Hexagonal SrTiN2 from first principles

The starting structure is that of YN (P6_3/mmc), with Y replaced by equal parts of Sr and Ti in one ordered arrangement.

The geometry is from PBE (our DFT code, 420 eV cutoff) under symmetry constraints. Values from the machine-learned potential SevenNet-l3i5, r2SCAN (our DFT code) and PBEsol (VASP) follow a separate relaxation.

Computing times, on virtual CPUs of a shared Intel Xeon (Granite Rapids) server
Method | k-points | One run
PBE (our DFT code) | 12×12×9 | 12 s on 1 CPU
PBEsol (VASP) | 12×12×9 | not given
r2SCAN (our DFT code) | 12×12×9 | 32 s on 1 CPU
HSE06 (our DFT code) | 7×7×5 | 2 min on 1 CPU
SevenNet-l3i5 | n/a | under 1 s on 1 CPU
One run is the wall time to compute the 4-atom cell from scratch, at fixed geometry with those k-points, plus any analysis of its bands, orbitals and charges, which differs between methods.

A machine-learned potential finds that this structure, once disturbed, distorts and gains at least 656 meV per atom. The density of states is a broadened average over interpolated bands, and can be 20% or more from the value at the Fermi level itself. The Fermi velocity is from interpolated bands, which at times puts it 10 to 20% too low.

Formation energy (eV/atom): PBE gives −0.369, SevenNet-l3i5 gives −0.430, r2SCAN gives −0.518, PBEsol gives −0.496
Volume per atom (Å³): PBE gives 15.98, SevenNet-l3i5 gives 15.71, r2SCAN gives 15.80, PBEsol gives 15.51
Density of states at E_F (states/eV per atom): PBE gives 0.22, r2SCAN gives 0.16, PBEsol gives 0.24
Highest phonon at Γ (cm⁻¹): SevenNet-l3i5 gives 609
Mean Fermi velocity (10⁵ m/s): PBE gives 2.2, r2SCAN gives 2.1, PBEsol gives 2.5

It has no band gap in PBE, and the states at the Fermi level are mainly Ti d and N p.

A sample of this composition has been made, with a cell that fits P4/nmm (Gregory et al., 1998).

At 0 K, local-orbital PBE in the program CP2K finds it unstable, with imaginary vibration at the zone centre (down to 619i cm⁻¹).

The crystal is hexagonal (P-6m2). Its primitive cell in fractional coordinates:
a, b, c = 3.958, 3.958, 4.713 Å; α, β, γ = 90°, 90°, 120°
N 0 0 0
N 0.3333 0.6667 0.5
Ti 0.3333 0.6667 0
Sr 0 0 0.5